Relaxed structures: LaSn2BiO6

In LaSn2BiO6, every Sn atom was replaced by Fe, Ge or Pb. Each began in the structure of LaSn2BiO6, and the atoms and the lattice relaxed within its symmetry.

LaFe2BiO6 (R-3), spin-polarized, not the ground state, relaxed in PBEsol (VASP):
{"group": "R-3", "cell": {"a": 5.572, "c": 16.491}, "sites": [["Bi", "3b", 0, 0, 0.5], ["Fe", "6c", 0, 0, 0.3067], ["La", "3a", 0, 0, 0], ["O", "18f", 0.0098, 0.6269, 0.0685]]}

LaGe2BiO6 (R-3m), relaxed in PBEsol (VASP):
{"group": "R-3m", "cell": {"a": 6.292, "c": 16.372}, "sites": [["Bi", "3b", 0, 0, 0.5], ["Ge", "6c", 0, 0, 0.3283], ["La", "3a", 0, 0, 0], ["O", "18h", 0.0582, 0.5291, 0.2648]]}

LaPb2BiO6 (R-3), relaxed in PBEsol (VASP):
{"group": "R-3", "cell": {"a": 6.241, "c": 14.596}, "sites": [["Bi", "3b", 0, 0, 0.5], ["La", "3a", 0, 0, 0], ["O", "18f", 0.0433, 0.6078, 0.2574], ["Pb", "6c", 0, 0, 0.2761]]}

LaGe2BiO6 (R-3), held on the lattice of LaSn2BiO6, relaxed in r2SCAN (VASP):
{"group": "R-3", "cell": {"a": 6.422, "c": 14.01}, "sites": [["Bi", "3b", 0, 0, 0.5], ["Ge", "6c", 0, 0, 0.3017], ["La", "3a", 0, 0, 0], ["O", "18f", 0.0716, 0.5913, 0.2733]]}

LaGe2BiO6 (R-3), held on the lattice of LaSn2BiO6, relaxed in PBEsol (VASP):
{"group": "R-3", "cell": {"a": 6.342, "c": 14.09}, "sites": [["Bi", "3b", 0, 0, 0.5], ["Ge", "6c", 0, 0, 0.3013], ["La", "3a", 0, 0, 0], ["O", "18f", 0.067, 0.8023, 0.6054]]}
